Relaxed structures: In

In pure In, every In atom was replaced by Sn or Sb. Each began in the structure of In, and the atoms and the lattice relaxed within its symmetry.

In (P6/mmm), unstable to distortion according to a learned potential, relaxed in RPBE+D3 (GPAW):
{"group": "P6/mmm", "cell": {"a": 3.245, "c": 3.103}, "sites": [["In", "1a", 0, 0, 0]]}

In (P6/mmm), unstable to distortion according to a learned potential, relaxed in r2SCAN (VASP):
{"group": "P6/mmm", "cell": {"a": 3.198, "c": 3.047}, "sites": [["In", "1a", 0, 0, 0]]}

Sn (P6/mmm), unstable to distortion according to a learned potential, relaxed in RPBE+D3 (GPAW):
{"group": "P6/mmm", "cell": {"a": 3.266, "c": 3.046}, "sites": [["Sn", "1a", 0, 0, 0]]}

Sb (P6/mmm), unstable to distortion according to a learned potential, relaxed in PBEsol (VASP):
{"group": "P6/mmm", "cell": {"a": 3.246, "c": 3.055}, "sites": [["Sb", "1a", 0, 0, 0]]}

Sb (P6/mmm), unstable to distortion according to a learned potential, relaxed in RPBE+D3 (GPAW):
{"group": "P6/mmm", "cell": {"a": 3.278, "c": 3.071}, "sites": [["Sb", "1a", 0, 0, 0]]}
